Relaxed structures: UCo2Ge2

In UCo2Ge2, one Ge atom in 12 (site 1 of 2) was replaced by Si, Sn or Sb. All runs used one cell of 30 atoms, in which the atoms and the lattice relaxed.

UCo2Ge2 (Cmmm), spin-polarized, relaxed in PBEsol:
{"group": "Cmmm", "cell": {"a": 5.643, "b": 5.644, "c": 9.504}, "sites": [["Co", "8m", 0.25, 0.25, 0.2517], ["Ge", "4k", 0, 0, 0.3715], ["Ge", "4l", 0, 0.5, 0.1285], ["U", "2a", 0, 0, 0], ["U", "2c", 0, 0.5, 0.5]]}

Si substituting for Ge (site 1 of 2) in UCo2Ge2 (Cmmm), 1 in 12, spin-polarized, relaxed in PBEsol:
{"group": "Cmm2", "cell": {"a": 5.627, "b": 16.883, "c": 9.498}, "sites": [["Co", "4c", 0.25, 0.25, 0.2502], ["Co", "4c", 0.25, 0.25, 0.7496], ["Co", "8f", 0.2456, 0.0814, 0.2568], ["Co", "8f", 0.2496, 0.0826, 0.7465], ["Ge", "2a", 0, 0, 0.6223], ["Ge", "2b", 0, 0.5, 0.1296], ["Ge", "2b", 0, 0.5, 0.8721], ["Ge", "4e", 0, 0.1654, 0.1289], ["Ge", "4e", 0, 0.1657, 0.8714], ["Ge", "4e", 0, 0.333, 0.6282], ["Ge", "4e", 0, 0.3332, 0.371], ["Si", "2a", 0, 0, 0.3701], ["U", "2a", 0, 0, 0.0009], ["U", "2b", 0, 0.5, 0.4978], ["U", "4e", 0, 0.1657, 0.4988], ["U", "4e", 0, 0.333, 0.9989]]}

Sn substituting for Ge (site 1 of 2) in UCo2Ge2 (Cmmm), 1 in 12, spin-polarized, relaxed in PBEsol:
{"group": "Cmm2", "cell": {"a": 5.669, "b": 17.063, "c": 9.565}, "sites": [["Co", "4c", 0.25, 0.25, 0.2628], ["Co", "4c", 0.25, 0.25, 0.7458], ["Co", "8f", 0.2409, 0.41, 0.2344], ["Co", "8f", 0.2495, 0.0841, 0.7525], ["Ge", "2a", 0, 0, 0.6359], ["Ge", "2b", 0, 0.5, 0.1276], ["Ge", "2b", 0, 0.5, 0.8717], ["Ge", "4e", 0, 0.1686, 0.872], ["Ge", "4e", 0, 0.1733, 0.1268], ["Ge", "4e", 0, 0.3343, 0.6311], ["Ge", "4e", 0, 0.3364, 0.3753], ["Sn", "2a", 0, 0, 0.3653], ["U", "2a", 0, 0, 0.0005], ["U", "2b", 0, 0.5, 0.5178], ["U", "4e", 0, 0.17, 0.5038], ["U", "4e", 0, 0.3345, 0.9992]]}

Sb substituting for Ge (site 1 of 2) in UCo2Ge2 (Cmmm), 1 in 12, spin-polarized, relaxed in PBEsol:
{"group": "Cmm2", "cell": {"a": 5.663, "b": 17.021, "c": 9.592}, "sites": [["Co", "4c", 0.25, 0.25, 0.2604], ["Co", "4c", 0.25, 0.25, 0.7453], ["Co", "8f", 0.2417, 0.4115, 0.2367], ["Co", "8f", 0.2498, 0.4153, 0.7525], ["Ge", "2a", 0, 0, 0.6397], ["Ge", "2b", 0, 0.5, 0.1253], ["Ge", "2b", 0, 0.5, 0.8707], ["Ge", "4e", 0, 0.1689, 0.8723], ["Ge", "4e", 0, 0.1721, 0.1268], ["Ge", "4e", 0, 0.334, 0.6296], ["Ge", "4e", 0, 0.3356, 0.3743], ["Sb", "2a", 0, 0, 0.3685], ["U", "2a", 0, 0, 0.9982], ["U", "2b", 0, 0.5, 0.5155], ["U", "4e", 0, 0.1697, 0.5041], ["U", "4e", 0, 0.3344, 0.9999]]}

Sb substituting for Ge (site 1 of 2) in UCo2Ge2 (Cmmm), 1 in 12, spin-polarized, relaxed in r2SCAN (doubtful):
{"group": "Cmm2", "cell": {"a": 5.826, "b": 17.491, "c": 9.555}, "sites": [["Co", "4c", 0.25, 0.25, 0.2524], ["Co", "4c", 0.25, 0.25, 0.7486], ["Co", "8f", 0.2401, 0.4125, 0.2428], ["Co", "8f", 0.2485, 0.4157, 0.7507], ["Ge", "2a", 0, 0, 0.6448], ["Ge", "2b", 0, 0.5, 0.1289], ["Ge", "2b", 0, 0.5, 0.8678], ["Ge", "4e", 0, 0.1674, 0.8684], ["Ge", "4e", 0, 0.1687, 0.1303], ["Ge", "4e", 0, 0.3323, 0.3684], ["Ge", "4e", 0, 0.3332, 0.6337], ["Sb", "2a", 0, 0, 0.3663], ["U", "2a", 0, 0, 0.9971], ["U", "2b", 0, 0.5, 0.5095], ["U", "4e", 0, 0.169, 0.5041], ["U", "4e", 0, 0.3336, 0.9996]]}
